Relaxed structures: Ca3SeC3

In Ca3SeC3, every Ca atom was replaced by Zn or Cd. Each began in the structure of Ca3SeC3, and the atoms and the lattice relaxed within its symmetry.

Ca3SeC3 (P-6m2), relaxed in r2SCAN (our DFT code):
{"group": "P-6m2", "cell": {"a": 4.076, "c": 9.236}, "sites": [["C", "1e", "2/3", "1/3", 0], ["C", "2i", "2/3", "1/3", 0.1439], ["Ca", "1a", 0, 0, 0], ["Ca", "2h", "1/3", "2/3", 0.3053], ["Se", "1b", 0, 0, 0.5]]}

Ca3SeC3 (P-6m2), relaxed in LDA (GPAW):
{"group": "P-6m2", "cell": {"a": 3.996, "c": 9.056}, "sites": [["C", "1e", "2/3", "1/3", 0], ["C", "2i", "2/3", "1/3", 0.1462], ["Ca", "1a", 0, 0, 0], ["Ca", "2h", "1/3", "2/3", 0.3053], ["Se", "1b", 0, 0, 0.5]]}

Ca3SeC3 (P-6m2), relaxed in vdW-DF3-opt2 (Quantum ESPRESSO):
{"group": "P-6m2", "cell": {"a": 4.052, "c": 9.176}, "sites": [["C", "1e", "2/3", "1/3", 0], ["C", "2i", "2/3", "1/3", 0.1456], ["Ca", "1a", 0, 0, 0], ["Ca", "2h", "1/3", "2/3", 0.305], ["Se", "1b", 0, 0, 0.5]]}

Ca3SeC3 (P-6m2), relaxed in revTPSS (VASP):
{"group": "P-6m2", "cell": {"a": 4.086, "c": 9.25}, "sites": [["C", "1e", "2/3", "1/3", 0], ["C", "2i", "2/3", "1/3", 0.1446], ["Ca", "1a", 0, 0, 0], ["Ca", "2h", "1/3", "2/3", 0.3052], ["Se", "1b", 0, 0, 0.5]]}

Ca3SeC3 (P-6m2), relaxed in HISS (our DFT code):
{"group": "P-6m2", "cell": {"a": 4.073, "c": 9.228}, "sites": [["C", "1e", "2/3", "1/3", 0], ["C", "2i", "2/3", "1/3", 0.1424], ["Ca", "1a", 0, 0, 0], ["Ca", "2h", "1/3", "2/3", 0.305], ["Se", "1b", 0, 0, 0.5]]}

Ca3SeC3 (P-6m2), relaxed in optB88-vdW (CP2K):
{"group": "P-6m2", "cell": {"a": 4.079, "c": 9.245}, "sites": [["C", "1e", "2/3", "1/3", 0], ["C", "2i", "2/3", "1/3", 0.1446], ["Ca", "1a", 0, 0, 0], ["Ca", "2h", "1/3", "2/3", 0.3057], ["Se", "1b", 0, 0, 0.5]]}

Zn3SeC3 (P-6m2), unstable to distortion according to a learned potential, relaxed in PBEsol (our DFT code):
{"group": "P-6m2", "cell": {"a": 3.519, "c": 8.261}, "sites": [["C", "1e", "2/3", "1/3", 0], ["C", "2i", "2/3", "1/3", 0.1671], ["Se", "1b", 0, 0, 0.5], ["Zn", "1a", 0, 0, 0], ["Zn", "2h", "1/3", "2/3", 0.2974]]}

Zn3SeC3 (P-6m2), unstable to distortion according to a learned potential, relaxed in LDA (GPAW):
{"group": "P-6m2", "cell": {"a": 3.462, "c": 8.205}, "sites": [["C", "1e", "2/3", "1/3", 0], ["C", "2i", "2/3", "1/3", 0.1675], ["Se", "1b", 0, 0, 0.5], ["Zn", "1a", 0, 0, 0], ["Zn", "2h", "1/3", "2/3", 0.2953]]}

Zn3SeC3 (P-6m2), unstable to distortion according to a learned potential, relaxed in vdW-DF3-opt2 (Quantum ESPRESSO):
{"group": "P-6m2", "cell": {"a": 3.549, "c": 8.317}, "sites": [["C", "1e", "2/3", "1/3", 0], ["C", "2i", "2/3", "1/3", 0.1665], ["Se", "1b", 0, 0, 0.5], ["Zn", "1a", 0, 0, 0], ["Zn", "2h", "1/3", "2/3", 0.2971]]}

Zn3SeC3 (P-6m2), unstable to distortion according to a learned potential, relaxed in HSE06 (our DFT code):
{"group": "P-6m2", "cell": {"a": 3.586, "c": 8.299}, "sites": [["C", "1e", "2/3", "1/3", 0], ["C", "2i", "2/3", "1/3", 0.163], ["Se", "1b", 0, 0, 0.5], ["Zn", "1a", 0, 0, 0], ["Zn", "2h", "1/3", "2/3", 0.3061]]}

Zn3SeC3 (P-6m2), unstable to distortion according to a learned potential, relaxed in HISS (our DFT code):
{"group": "P-6m2", "cell": {"a": 3.576, "c": 8.257}, "sites": [["C", "1e", "2/3", "1/3", 0], ["C", "2i", "2/3", "1/3", 0.162], ["Se", "1b", 0, 0, 0.5], ["Zn", "1a", 0, 0, 0], ["Zn", "2h", "1/3", "2/3", 0.3078]]}

Zn3SeC3 (P-6m2), unstable to distortion according to a learned potential, relaxed in optB88-vdW (CP2K):
{"group": "P-6m2", "cell": {"a": 3.624, "c": 8.381}, "sites": [["C", "1e", "2/3", "1/3", 0], ["C", "2i", "2/3", "1/3", 0.1648], ["Se", "1b", 0, 0, 0.5], ["Zn", "1a", 0, 0, 0], ["Zn", "2h", "1/3", "2/3", 0.2993]]}

Cd3SeC3 (P-6m2), unstable to distortion according to a learned potential, relaxed in PBEsol (our DFT code):
{"group": "P-6m2", "cell": {"a": 3.898, "c": 8.565}, "sites": [["C", "1e", "2/3", "1/3", 0], ["C", "2i", "2/3", "1/3", 0.1598], ["Cd", "1a", 0, 0, 0], ["Cd", "2h", "1/3", "2/3", 0.3015], ["Se", "1b", 0, 0, 0.5]]}

Cd3SeC3 (P-6m2), unstable to distortion according to a learned potential, relaxed in LDA (GPAW):
{"group": "P-6m2", "cell": {"a": 3.844, "c": 8.471}, "sites": [["C", "1e", "2/3", "1/3", 0], ["C", "2i", "2/3", "1/3", 0.1607], ["Cd", "1a", 0, 0, 0], ["Cd", "2h", "1/3", "2/3", 0.3005], ["Se", "1b", 0, 0, 0.5]]}

Cd3SeC3 (P-6m2), unstable to distortion according to a learned potential, relaxed in vdW-DF3-opt2 (Quantum ESPRESSO):
{"group": "P-6m2", "cell": {"a": 3.946, "c": 8.647}, "sites": [["C", "1e", "2/3", "1/3", 0], ["C", "2i", "2/3", "1/3", 0.1587], ["Cd", "1a", 0, 0, 0], ["Cd", "2h", "1/3", "2/3", 0.3016], ["Se", "1b", 0, 0, 0.5]]}

Cd3SeC3 (P-6m2), unstable to distortion according to a learned potential, relaxed in revTPSS (VASP):
{"group": "P-6m2", "cell": {"a": 3.949, "c": 8.586}, "sites": [["C", "1e", "2/3", "1/3", 0], ["C", "2i", "2/3", "1/3", 0.1596], ["Cd", "1a", 0, 0, 0], ["Cd", "2h", "1/3", "2/3", 0.3018], ["Se", "1b", 0, 0, 0.5]]}

Cd3SeC3 (P-6m2), unstable to distortion according to a learned potential, relaxed in HSE06 (our DFT code):
{"group": "P-6m2", "cell": {"a": 3.927, "c": 8.702}, "sites": [["C", "1e", "2/3", "1/3", 0], ["C", "2i", "2/3", "1/3", 0.1556], ["Cd", "1a", 0, 0, 0], ["Cd", "2h", "1/3", "2/3", 0.3048], ["Se", "1b", 0, 0, 0.5]]}

Cd3SeC3 (P-6m2), unstable to distortion according to a learned potential, relaxed in HISS (our DFT code):
{"group": "P-6m2", "cell": {"a": 3.908, "c": 8.686}, "sites": [["C", "1e", "2/3", "1/3", 0], ["C", "2i", "2/3", "1/3", 0.1544], ["Cd", "1a", 0, 0, 0], ["Cd", "2h", "1/3", "2/3", 0.3054], ["Se", "1b", 0, 0, 0.5]]}

Cd3SeC3 (P-6m2), unstable to distortion according to a learned potential, relaxed in optB88-vdW (CP2K):
{"group": "P-6m2", "cell": {"a": 4.0, "c": 8.734}, "sites": [["C", "1e", "2/3", "1/3", 0], ["C", "2i", "2/3", "1/3", 0.1571], ["Cd", "1a", 0, 0, 0], ["Cd", "2h", "1/3", "2/3", 0.3025], ["Se", "1b", 0, 0, 0.5]]}

Cd3SeC3 (P-6m2), held on the lattice of Ca3SeC3, relaxed in r2SCAN (our DFT code):
{"group": "P-6m2", "cell": {"a": 4.076, "c": 9.237}, "sites": [["C", "1e", "2/3", "1/3", 0], ["C", "2i", "2/3", "1/3", 0.148], ["Cd", "1a", 0, 0, 0], ["Cd", "2h", "1/3", "2/3", 0.3051], ["Se", "1b", 0, 0, 0.5]]}

Cd3SeC3 (P-6m2), held on the lattice of Ca3SeC3, relaxed in PBEsol (our DFT code):
{"group": "P-6m2", "cell": {"a": 4.037, "c": 9.16}, "sites": [["C", "1e", "2/3", "1/3", 0], ["C", "2i", "2/3", "1/3", 0.1502], ["Cd", "1a", 0, 0, 0], ["Cd", "2h", "1/3", "2/3", 0.3044], ["Se", "1b", 0, 0, 0.5]]}

Cd3SeC3 (P-6m2), held on the lattice of Ca3SeC3, relaxed in LDA (GPAW):
{"group": "P-6m2", "cell": {"a": 3.996, "c": 9.056}, "sites": [["C", "1e", "2/3", "1/3", 0], ["C", "2i", "2/3", "1/3", 0.1511], ["Cd", "1a", 0, 0, 0], ["Cd", "2h", "1/3", "2/3", 0.3035], ["Se", "1b", 0, 0, 0.5]]}

Cd3SeC3 (P-6m2), held on the lattice of Ca3SeC3, relaxed in vdW-DF3-opt2 (Quantum ESPRESSO):
{"group": "P-6m2", "cell": {"a": 4.052, "c": 9.176}, "sites": [["C", "1e", "2/3", "1/3", 0], ["C", "2i", "2/3", "1/3", 0.1502], ["Cd", "1a", 0, 0, 0], ["Cd", "2h", "1/3", "2/3", 0.3037], ["Se", "1b", 0, 0, 0.5]]}

Cd3SeC3 (P-6m2), held on the lattice of Ca3SeC3, relaxed in HSE06 (our DFT code):
{"group": "P-6m2", "cell": {"a": 4.079, "c": 9.241}, "sites": [["C", "1e", "2/3", "1/3", 0], ["C", "2i", "2/3", "1/3", 0.1474], ["Cd", "1a", 0, 0, 0], ["Cd", "2h", "1/3", "2/3", 0.3057], ["Se", "1b", 0, 0, 0.5]]}

Cd3SeC3 (P-6m2), held on the lattice of Ca3SeC3, relaxed in HISS (our DFT code):
{"group": "P-6m2", "cell": {"a": 4.073, "c": 9.228}, "sites": [["C", "1e", "2/3", "1/3", 0], ["C", "2i", "2/3", "1/3", 0.1464], ["Cd", "1a", 0, 0, 0], ["Cd", "2h", "1/3", "2/3", 0.3064], ["Se", "1b", 0, 0, 0.5]]}

Cd3SeC3 (P-6m2), held on the lattice of Ca3SeC3, relaxed in optB88-vdW (CP2K):
{"group": "P-6m2", "cell": {"a": 4.079, "c": 9.245}, "sites": [["C", "1e", "2/3", "1/3", 0], ["C", "2i", "2/3", "1/3", 0.1491], ["Cd", "1a", 0, 0, 0], ["Cd", "2h", "1/3", "2/3", 0.3041], ["Se", "1b", 0, 0, 0.5]]}
